Relaxed structures: Fe3Ni5Zn2

Shear strain was applied to Fe3Ni5Zn2 between [100] and [001]. The strain is the decrease of the right angle between them, in hundredths of a radian. Only the atoms relaxed in the strained cells.

Fe3Ni5Zn2 (P4/mmm), +2.25% shear strain between [100] and [001], spin-polarized, relaxed in PBE (GPAW):
{"group": "P2/m", "cell": {"a": 2.582, "b": 2.582, "c": 17.472, "beta": 91.29}, "sites": [["Fe", "1a", 0, 0, 0], ["Fe", "2m", 0.0009, 0, 0.5997], ["Ni", "1h", 0.5, 0.5, 0.5], ["Ni", "2n", 0.4981, 0.5, 0.302], ["Ni", "2n", 0.4984, 0.5, 0.9021], ["Zn", "2m", 0.0002, 0, 0.8]]}

Fe3Ni5Zn2 (P4/mmm), +4.5% shear strain between [100] and [001], spin-polarized, relaxed in PBE (GPAW):
{"group": "P2/m", "cell": {"a": 2.583, "b": 2.582, "c": 17.475, "beta": 92.58}, "sites": [["Fe", "1a", 0, 0, 0], ["Fe", "2m", 0.0019, 0, 0.5997], ["Ni", "1h", 0.5, 0.5, 0.5], ["Ni", "2n", 0.496, 0.5, 0.3021], ["Ni", "2n", 0.4967, 0.5, 0.9022], ["Zn", "2m", 0.0005, 0, 0.8]]}

Fe3Ni5Zn2 (P4/mmm), +6.75% shear strain between [100] and [001], spin-polarized, relaxed in PBE (GPAW):
{"group": "P2/m", "cell": {"a": 2.584, "b": 2.582, "c": 17.481, "beta": 93.87}, "sites": [["Fe", "1a", 0, 0, 0], ["Fe", "2m", 0.0031, 0, 0.5997], ["Ni", "1h", 0.5, 0.5, 0.5], ["Ni", "2n", 0.4935, 0.5, 0.3022], ["Ni", "2n", 0.4947, 0.5, 0.9023], ["Zn", "2m", 0.0009, 0, 0.8]]}
